Relaxed structures: HfV2B6

Films of HfV2B6 with (10-10) faces were cut to different thicknesses. Each has the bulk's composition, and bare surfaces. Indices refer to the conventional cell of the ordered crystal (P6/mmm). On the hexagonal axes of the simpler crystal in which V and Hf aren't told apart, (10-10) is of the type {11-20}. The in-plane lattice was held at the bulk's, and all atoms relaxed.

HfV2B6 (P6/mmm), relaxed in PBEsol (Quantum ESPRESSO):
{"group": "P6/mmm", "cell": {"a": 5.255, "c": 3.174}, "sites": [["B", "6k", 0, 0.3389, 0.5], ["Hf", "1a", 0, 0, 0], ["V", "2c", "1/3", "2/3", 0]]}

The (10-10) surface of HfV2B6 (P6/mmm), 4.6 Å film, relaxed in r2SCAN (VASP):
9
Lattice="5.264 0 0 0 3.2049 0 0 0 16.0873" pbc="T T F"
B 1.717 1.602 6.503
B 3.547 1.602 6.503
V 0 0 6.622
Hf 2.632 0 8.044
B 0.846 1.602 8.044
B 4.418 1.602 8.044
V 0 0 9.465
B 1.717 1.602 9.584
B 3.547 1.602 9.584

The (10-10) surface of HfV2B6 (P6/mmm), 4.6 Å film, relaxed in PBEsol (Quantum ESPRESSO):
9
Lattice="5.2549 0 0 0 3.1745 0 0 0 16.0873" pbc="T T F"
B 1.711 1.587 6.506
B 3.543 1.587 6.506
V 0 0 6.635
Hf 2.627 0 8.044
B 0.844 1.587 8.044
B 4.411 1.587 8.044
V 0 0 9.453
B 1.711 1.587 9.581
B 3.543 1.587 9.581

The (10-10) surface of HfV2B6 (P6/mmm), 9.1 Å film, relaxed in r2SCAN (VASP):
18
Lattice="5.264 0 0 0 3.2049 0 0 0 20.6427" pbc="T T F"
B 1.716 1.602 6.481
B 3.548 1.602 6.481
V 0 0 6.665
Hf 2.632 0 7.997
B 0.851 1.602 8.033
B 4.413 1.602 8.033
V 0 0 9.581
B 1.742 1.602 9.581
B 3.522 1.602 9.581
V 2.632 0 11.062
B 0.89 1.602 11.062
B 4.374 1.602 11.062
Hf 0 0 12.646
B 1.781 1.602 12.61
B 3.483 1.602 12.61
V 2.632 0 13.978
B 0.916 1.602 14.161
B 4.348 1.602 14.161

The (10-10) surface of HfV2B6 (P6/mmm), 9.1 Å film, relaxed in PBEsol (Quantum ESPRESSO):
18
Lattice="5.2549 0 0 0 3.1745 0 0 0 20.6427" pbc="T T F"
B 1.71 1.587 6.488
B 3.545 1.587 6.488
V 0 0 6.676
Hf 2.627 0 8.005
B 0.849 1.587 8.038
B 4.406 1.587 8.038
V 0 0 9.581
B 1.739 1.587 9.583
B 3.516 1.587 9.583
V 2.627 0 11.062
B 0.888 1.587 11.06
B 4.366 1.587 11.06
Hf 0 0 12.638
B 1.779 1.587 12.604
B 3.476 1.587 12.604
V 2.627 0 13.967
B 0.918 1.587 14.154
B 4.337 1.587 14.154

The (10-10) surface of HfV2B6 (P6/mmm), 13.7 Å film, relaxed in r2SCAN (VASP):
27
Lattice="5.264 0 0 0 3.2049 0 0 0 25.1981" pbc="T T F"
B 1.721 1.602 6.482
B 3.543 1.602 6.482
V 0 0 6.663
Hf 2.632 0 8.001
B 0.85 1.602 8.029
B 4.414 1.602 8.029
V 0 0 9.586
B 1.744 1.602 9.579
B 3.52 1.602 9.579
V 2.632 0 11.084
B 0.892 1.602 11.052
B 4.372 1.602 11.052
Hf 0 0 12.599
B 1.784 1.602 12.599
B 3.48 1.602 12.599
V 2.632 0 14.114
B 0.892 1.602 14.146
B 4.372 1.602 14.146
V 0 0 15.612
B 1.744 1.602 15.619
B 3.52 1.602 15.619
Hf 2.632 0 17.197
B 0.85 1.602 17.169
B 4.414 1.602 17.169
V 0 0 18.535
B 1.721 1.602 18.716
B 3.543 1.602 18.716

The (10-10) surface of HfV2B6 (P6/mmm), 13.7 Å film, relaxed in PBEsol (Quantum ESPRESSO):
27
Lattice="5.2549 0 0 0 3.1745 0 0 0 25.1981" pbc="T T F"
B 1.714 1.587 6.491
B 3.541 1.587 6.491
V 0 0 6.677
Hf 2.627 0 8.011
B 0.847 1.587 8.037
B 4.407 1.587 8.037
V 0 0 9.589
B 1.741 1.587 9.584
B 3.514 1.587 9.584
V 2.627 0 11.084
B 0.89 1.587 11.054
B 4.364 1.587 11.054
Hf 0 0 12.599
B 1.782 1.587 12.599
B 3.473 1.587 12.599
V 2.627 0 14.114
B 0.89 1.587 14.144
B 4.364 1.587 14.144
V 0 0 15.609
B 1.741 1.587 15.614
B 3.514 1.587 15.614
Hf 2.627 0 17.187
B 0.847 1.587 17.161
B 4.407 1.587 17.161
V 0 0 18.521
B 1.714 1.587 18.707
B 3.541 1.587 18.707

The (10-10) surface of HfV2B6 (P6/mmm), 18.2 Å film, relaxed in r2SCAN (VASP):
36
Lattice="5.264 0 0 0 3.2049 0 0 0 29.7534" pbc="T T F"
B 1.72 1.602 6.481
B 3.544 1.602 6.481
V 0 0 6.659
Hf 2.632 0 7.999
B 0.85 1.602 8.027
B 4.414 1.602 8.027
V 0 0 9.582
B 1.743 1.602 9.577
B 3.521 1.602 9.577
V 2.632 0 11.079
B 0.893 1.602 11.052
B 4.371 1.602 11.052
Hf 0 0 12.599
B 1.783 1.602 12.597
B 3.481 1.602 12.597
V 2.632 0 14.119
B 0.892 1.602 14.143
B 4.372 1.602 14.143
V 0 0 15.635
B 1.74 1.602 15.611
B 3.524 1.602 15.611
Hf 2.632 0 17.155
B 0.849 1.602 17.156
B 4.415 1.602 17.156
V 0 0 18.674
B 1.739 1.602 18.701
B 3.525 1.602 18.701
V 2.632 0 20.172
B 0.889 1.602 20.176
B 4.375 1.602 20.176
B 1.782 1.602 21.726
B 3.482 1.602 21.726
Hf 0 0 21.754
V 2.632 0 23.095
B 0.912 1.602 23.272
B 4.352 1.602 23.272

The (10-10) surface of HfV2B6 (P6/mmm), 18.2 Å film, relaxed in PBEsol (Quantum ESPRESSO):
36
Lattice="5.2549 0 0 0 3.1745 0 0 0 29.7534" pbc="T T F"
B 1.713 1.587 6.493
B 3.541 1.587 6.493
V 0 0 6.676
Hf 2.627 0 8.013
B 0.847 1.587 8.039
B 4.407 1.587 8.039
V 0 0 9.586
B 1.74 1.587 9.585
B 3.515 1.587 9.585
V 2.627 0 11.083
B 0.892 1.587 11.056
B 4.363 1.587 11.056
Hf 0 0 12.601
B 1.781 1.587 12.6
B 3.474 1.587 12.6
V 2.627 0 14.121
B 0.891 1.587 14.144
B 4.364 1.587 14.144
V 0 0 15.633
B 1.736 1.587 15.609
B 3.518 1.587 15.609
Hf 2.627 0 17.152
B 0.847 1.587 17.153
B 4.408 1.587 17.153
V 0 0 18.67
B 1.736 1.587 18.697
B 3.519 1.587 18.697
V 2.627 0 20.168
B 0.888 1.587 20.168
B 4.367 1.587 20.168
Hf 0 0 21.741
B 1.78 1.587 21.715
B 3.475 1.587 21.715
V 2.627 0 23.077
B 0.914 1.587 23.261
B 4.341 1.587 23.261
